TaMoW2 (P2/m)

TaMoW2 was modelled from TaNbW2 (P2/m; itself made from TaW by substitution) by replacing Nb by Mo.

The DFT code relaxed the cell in PBEsol, with the DFT code's soft PAW datasets, plane waves to 420 eV, Gaussian smearing of 0.1 eV. A copy was also relaxed with the machine-learned potential SevenNet-0.

Computing times, on virtual CPUs of a shared Intel Xeon (Granite Rapids) server
Method | k-points | One run
PBEsol | 14×9×7 | 1.7 min on 1 CPU
r2SCAN+SOC | 14×9×7 | 5.4 min on 2 CPUs
SevenNet-0 | n/a | under 1 s on 1 CPU
One run is the wall time to compute the 4-atom cell from scratch, at fixed geometry with those k-points, plus any analysis of its bands, orbitals and charges, which differs between methods.

The density of states is a broadened average over interpolated bands, and can be 20% or more from the value at the Fermi level itself. The Fermi velocity is from interpolated bands, which at times puts it 10 to 20% too low.

Monoclinic, P2/m (No. 10), with a = 2.758 Å, b = 4.491 Å, c = 5.249 Å, β = 100.3°
Mo 1g (1/2, 0, 1/2)
Ta 1a (0, 0, 0)
W 2n (0.743, 1/2, 0.251)

Property | Method and value
Formation energy (eV/atom) | PBEsol gives −0.088, SevenNet-0 gives −0.197
Volume per atom (Å³) | PBEsol gives 15.99, SevenNet-0 gives 16.61
Bulk modulus (GPa) | SevenNet-0 gives 262
Density of states at E_F (states/eV per atom) | PBEsol gives 0.37
Highest phonon at Γ (cm⁻¹) | PBEsol gives 241, SevenNet-0 gives 184
Mean Fermi velocity (10⁵ m/s) | PBEsol gives 7.8

It has no band gap in PBEsol, and the states at the Fermi level are mainly W d and Mo d.

At 0 K, PBEsol finds no imaginary vibration at the zone centre.